Relaxed structures: MoNi4

Films of MoNi4 with (100) faces were cut to different thicknesses. Each has the bulk's composition, and bare surfaces. The in-plane lattice was held at the bulk's, and all atoms relaxed.

The (100) surface of MoNi4 (I4/m), 5.7 Å film, relaxed in r2SCAN:
10
Lattice="5.6711 0 0 0 3.5213 0 0 0 18.0745" pbc="T T F"
Ni 0.527 1.761 6.693
Ni 4.587 0 7.184
Mo 2.845 1.761 7.535
Ni 1.13 0 8.207
Ni 5.109 1.761 8.853
Ni 3.398 0 9.222
Ni 1.705 1.761 9.867
Mo 5.661 0 10.539
Ni 3.919 1.761 10.89
Ni 2.309 0 11.382

The (100) surface of MoNi4 (I4/m), 5.7 Å film, relaxed in PBEsol:
10
Lattice="5.6525 0 0 0 3.5123 0 0 0 18.0745" pbc="T T F"
Ni 0.53 1.756 6.695
Ni 4.569 0 7.184
Mo 2.834 1.756 7.548
Ni 1.13 0 8.208
Ni 5.091 1.756 8.847
Ni 3.388 0 9.228
Ni 1.697 1.756 9.866
Mo 5.645 0 10.527
Ni 3.91 1.756 10.891
Ni 2.297 0 11.38

The (100) surface of MoNi4 (I4/m), 8.5 Å film, relaxed in r2SCAN:
15
Lattice="5.6711 0 0 0 3.5213 0 0 0 20.9007" pbc="T T F"
Ni 0.492 1.761 6.652
Ni 4.551 0 7.197
Mo 2.826 1.761 7.597
Ni 1.126 0 8.132
Ni 5.078 1.761 8.811
Ni 3.369 0 9.298
Ni 1.708 1.761 9.838
Mo 0 0 10.45
Ni 3.963 1.761 11.063
Ni 2.302 0 11.603
Ni 0.593 1.761 12.09
Ni 4.545 0 12.769
Mo 2.845 1.761 13.304
Ni 1.121 0 13.704
Ni 5.18 1.761 14.248

The (100) surface of MoNi4 (I4/m), 8.5 Å film, relaxed in PBEsol:
15
Lattice="5.6525 0 0 0 3.5123 0 0 0 20.9007" pbc="T T F"
Ni 0.505 1.756 6.664
Ni 4.536 0 7.196
Mo 2.817 1.756 7.608
Ni 1.125 0 8.145
Ni 5.061 1.756 8.81
Ni 3.361 0 9.299
Ni 1.701 1.756 9.845
Mo 0 0 10.45
Ni 3.951 1.756 11.056
Ni 2.291 0 11.602
Ni 0.591 1.756 12.091
Ni 4.527 0 12.755
Mo 2.835 1.756 13.292
Ni 1.116 0 13.704
Ni 5.148 1.756 14.237

The (100) surface of MoNi4 (I4/m), 11.3 Å film, relaxed in r2SCAN:
20
Lattice="5.6711 0 0 0 3.5213 0 0 0 23.727" pbc="T T F"
Ni 0.495 1.761 6.642
Ni 4.553 0 7.187
Mo 2.825 1.761 7.598
Ni 1.126 0 8.124
Ni 5.092 1.761 8.79
Ni 3.367 0 9.281
Ni 1.702 1.761 9.837
Mo 5.669 0 10.479
Ni 3.96 1.761 11.011
Ni 2.262 0 11.572
Ni 0.574 1.761 12.155
Ni 4.547 0 12.716
Mo 2.838 1.761 13.248
Ni 1.133 0 13.89
Ni 5.14 1.761 14.446
Ni 3.415 0 14.937
Ni 1.71 1.761 15.603
Mo 0.01 0 16.129
Ni 3.954 1.761 16.54
Ni 2.341 0 17.085

The (100) surface of MoNi4 (I4/m), 11.3 Å film, relaxed in PBEsol:
20
Lattice="5.6525 0 0 0 3.5123 0 0 0 23.727" pbc="T T F"
Ni 0.508 1.756 6.658
Ni 4.539 0 7.191
Mo 2.816 1.756 7.613
Ni 1.124 0 8.143
Ni 5.073 1.756 8.795
Ni 3.359 0 9.287
Ni 1.696 1.756 9.847
Mo 5.651 0 10.482
Ni 3.948 1.756 11.014
Ni 2.254 0 11.574
Ni 0.572 1.756 12.153
Ni 4.531 0 12.713
Mo 2.828 1.756 13.245
Ni 1.13 0 13.88
Ni 5.12 1.756 14.44
Ni 3.405 0 14.932
Ni 1.702 1.756 15.584
Mo 0.01 0 16.114
Ni 3.94 1.756 16.536
Ni 2.318 0 17.069
